Relaxed structures: TiO2

Superlattices of TiO2 and HfO2 were built with (110) interfaces. Each has n planes of Ti and then n of Hf, and n was varied. Each stands free: its atoms and lattice relaxed, so the two kinds of layer share one in-plane lattice. The two pure crystals are given unstrained, in the same structure.

HfTiO4 (I-4m2), 1 + 1 superlattice, relaxed in LDA (VASP):
{"group": "I-4m2", "cell": {"a": 3.85, "c": 9.955}, "sites": [["Hf", "2a", 0, 0, 0], ["O", "4e", 0, 0, 0.2132], ["O", "4f", 0, 0.5, 0.0538], ["Ti", "2c", 0, 0.5, 0.25]]}

HfTiO4 (I-4m2), 1 + 1 superlattice, relaxed in PBE (CP2K):
{"group": "I-4m2", "cell": {"a": 3.9, "c": 10.143}, "sites": [["Hf", "2a", 0, 0, 0], ["O", "4e", 0, 0, 0.211], ["O", "4f", 0, 0.5, 0.0534], ["Ti", "2c", 0, 0.5, 0.25]]}

HfTiO4 (P2/c), 2 + 2 superlattice, relaxed in LDA (VASP):
{"group": "P2/c", "cell": {"a": 5.421, "b": 5.433, "c": 5.681, "beta": 118.18}, "sites": [["Hf", "2e", 0, 0.1307, 0.25], ["O", "4g", 0.2136, 0.1326, 0.6641], ["O", "4g", 0.3043, 0.3845, 0.3457], ["Ti", "2f", 0.5, 0.3785, 0.75]]}

HfTiO4 (P2/c), 2 + 2 superlattice, relaxed in PBE (CP2K):
{"group": "P2/c", "cell": {"a": 5.488, "b": 5.499, "c": 5.793, "beta": 118.07}, "sites": [["Hf", "2e", 0, 0.1301, 0.25], ["O", "4g", 0.2109, 0.1318, 0.6601], ["O", "4g", 0.3038, 0.3838, 0.3461], ["Ti", "2f", 0.5, 0.3789, 0.75]]}
